Relaxed structures: Mn3Rh2Se8

In Mn3Rh2Se8, one Rh atom in 4 was replaced by Co, Ru or Ir. All runs used one cell of 26 atoms, in which the atoms and the lattice relaxed.

Co substituting for Rh in Mn3Rh2Se8 (C2/m), 1 in 4, spin-polarized, not the ground state, relaxed in r2SCAN:
26
Lattice="0 -7.2437 0 -6.2676 -3.6219 -0.0103 -1.9412 -3.6219 -12.3189" pbc="T T T"
Mn -8.201 -7.244 -12.324
Se -4.02 -10.866 -10.651
Se -7.171 -12.793 -10.538
Se -7.171 -8.938 -10.538
Se -4.164 -7.244 -10.523
Rh -6.157 -10.866 -9.302
Mn -3.033 -9.046 -9.234
Co -6.171 -7.244 -9.164
Mn -3.033 -5.442 -9.234
Se -5.145 -9.072 -7.9
Se -1.96 -7.244 -7.9
Se -5.145 -5.415 -7.9
Se -1.998 -3.622 -7.839
Mn -4.116 -10.866 -6.228
Se -6.168 -10.866 -4.511
Se -3.09 -9.124 -4.455
Se -3.09 -5.363 -4.455
Se -6.246 -7.244 -4.438
Rh -2.04 -7.244 -3.162
Mn -5.177 -9.046 -3.101
Mn -5.177 -5.442 -3.101
Rh -2.051 -3.622 -3.029
Se -4.11 -7.244 -1.761
Se -0.998 -5.499 -1.735
Se -4.187 -3.622 -1.687
Se -0.998 -1.745 -1.735

Co substituting for Rh in Mn3Rh2Se8 (C2/m), 1 in 4, spin-polarized, not the ground state, relaxed in PBEsol:
26
Lattice="0 -7.1294 0 -6.1716 -3.5647 -0.0365 -1.9636 -3.5647 -11.8798" pbc="T T T"
Se -3.975 -10.694 -10.339
Se -7.124 -12.581 -10.189
Se -7.124 -8.807 -10.189
Se -4.18 -7.129 -10.19
Rh -6.075 -10.694 -8.984
Mn -3.066 -8.892 -8.914
Mn -3.066 -5.367 -8.914
Co -6.158 -7.129 -8.829
Se -5.122 -8.883 -7.583
Se -1.987 -7.129 -7.595
Se -5.122 -5.376 -7.583
Se -2.053 -3.565 -7.548
Mn -4.164 -10.694 -6.062
Se -3.048 -9.006 -4.378
Se -6.072 -7.129 -4.384
Se -3.048 -5.253 -4.378
Se -6.094 -10.694 -4.333
Rh -2.08 -7.129 -3.056
Mn -5.06 -8.873 -3.002
Mn -5.06 -5.386 -3.002
Rh -1.961 -3.565 -2.951
Se -0.966 -5.432 -1.658
Se -0.966 -1.697 -1.658
Se -4.106 -7.129 -1.597
Se -4.081 -3.565 -1.637
Mn -6.104 -3.565 -0.037

Ru substituting for Rh in Mn3Rh2Se8 (C2/m), 1 in 4, spin-polarized, not the ground state, relaxed in r2SCAN (doubtful):
26
Lattice="0 -7.3011 0 -6.2777 -3.6505 -0.0191 -1.9635 -3.6505 -12.3572" pbc="T T T"
Mn -1.969 -10.952 -12.349
Se -7.201 -12.851 -10.661
Se -4.03 -10.952 -10.683
Se -7.201 -9.052 -10.661
Se -4.09 -7.301 -10.62
Rh -6.18 -10.952 -9.343
Mn -3.031 -9.115 -9.269
Mn -3.031 -5.487 -9.269
Ru -6.16 -7.301 -9.222
Se -5.166 -9.202 -7.92
Se -1.974 -7.301 -7.918
Se -5.166 -5.4 -7.92
Se -2.038 -3.651 -7.85
Mn -4.121 -3.651 -6.187
Se -6.194 -10.952 -4.512
Se -3.104 -9.197 -4.448
Se -6.268 -7.301 -4.438
Se -3.104 -5.405 -4.448
Rh -2.062 -7.301 -3.165
Mn -5.206 -9.117 -3.102
Mn -5.206 -5.485 -3.102
Rh -2.065 -3.651 -3.027
Se -4.136 -7.301 -1.769
Se -1.031 -5.548 -1.741
Se -4.214 -3.651 -1.696
Se -1.031 -1.753 -1.741

Ru substituting for Rh in Mn3Rh2Se8 (C2/m), 1 in 4, spin-polarized, not the ground state, relaxed in PBEsol (doubtful: this method may have relaxed the cell to another structure than the given one):
26
Lattice="0 -7.1157 0 -5.9907 -3.5578 -0.1349 -2.1027 -3.5578 -12.0438" pbc="T T T"
Mn -2.13 -10.674 -12.001
Se -4.041 -7.116 -10.736
Se -4.239 -10.674 -10.577
Se -7.185 -12.533 -10.44
Se -7.185 -8.814 -10.44
Ru -5.865 -7.116 -9.161
Rh -6.252 -10.674 -9.068
Mn -3.421 -8.803 -9.143
Mn -3.421 -5.428 -9.143
Se -2.266 -3.558 -7.905
Se -2.38 -7.116 -7.708
Se -5.298 -8.956 -7.6
Se -5.298 -5.275 -7.6
Mn -4.003 -3.558 -6.135
Se -2.832 -8.972 -4.56
Se -2.832 -5.26 -4.56
Se -5.756 -7.116 -4.427
Se -5.801 -10.674 -4.348
Rh -2.022 -7.116 -3.079
Mn -4.726 -8.861 -3.037
Mn -4.726 -5.37 -3.037
Rh -1.888 -3.558 -3.042
Se -0.903 -5.402 -1.714
Se -0.903 -1.714 -1.714
Se -3.914 -3.558 -1.557
Se -3.981 -7.116 -1.547

Ir substituting for Rh in Mn3Rh2Se8 (C2/m), 1 in 4, spin-polarized, not the ground state, relaxed in r2SCAN:
26
Lattice="0 -7.2991 0 -6.3094 -3.6496 -0.0191 -1.9709 -3.6496 -12.3565" pbc="T T T"
Se -4.045 -10.949 -10.678
Se -7.247 -12.849 -10.638
Se -7.247 -9.048 -10.638
Se -4.134 -7.299 -10.601
Rh -6.199 -10.949 -9.354
Mn -3.045 -9.113 -9.276
Mn -3.045 -5.485 -9.276
Ir -6.208 -7.299 -9.201
Se -5.162 -9.198 -7.943
Se -1.974 -7.299 -7.944
Se -5.162 -5.401 -7.943
Se -2.056 -3.65 -7.868
Mn -4.143 -3.65 -6.161
Se -6.225 -10.949 -4.508
Se -3.121 -9.193 -4.442
Se -6.307 -7.299 -4.431
Se -3.121 -5.405 -4.442
Rh -2.069 -7.299 -3.161
Mn -5.23 -9.113 -3.102
Mn -5.23 -5.485 -3.102
Rh -2.08 -3.65 -3.024
Se -4.151 -7.299 -1.774
Se -1.029 -5.544 -1.743
Se -4.236 -3.65 -1.698
Se -1.029 -1.755 -1.743
Mn -0.009 -7.299 -0.004

Ir substituting for Rh in Mn3Rh2Se8 (C2/m), 1 in 4, spin-polarized, not the ground state, relaxed in PBEsol:
26
Lattice="0 -7.1831 0 -6.2463 -3.5916 -0.0292 -1.9722 -3.5916 -12.0017" pbc="T T T"
Se -7.207 -12.645 -10.381
Se -4.001 -10.775 -10.373
Se -7.207 -8.904 -10.381
Se -4.097 -7.183 -10.329
Rh -6.151 -10.775 -9.117
Mn -3.009 -8.95 -9.009
Mn -3.009 -5.417 -9.009
Ir -6.167 -7.183 -8.926
Se -5.096 -9.056 -7.71
Se -1.968 -7.183 -7.674
Se -5.096 -5.31 -7.71
Se -2.068 -3.592 -7.618
Mn -4.124 -3.592 -5.975
Se -6.159 -10.775 -4.398
Se -3.12 -9.041 -4.341
Se -6.252 -7.183 -4.344
Se -3.12 -5.326 -4.341
Rh -2.052 -7.183 -3.087
Mn -5.187 -8.95 -3.021
Mn -5.187 -5.416 -3.021
Rh -2.077 -3.592 -2.923
Se -4.122 -7.183 -1.697
Se -1.007 -5.45 -1.672
Se -1.007 -1.733 -1.672
Se -4.221 -3.592 -1.644
Mn -0.022 -7.183 -0.013
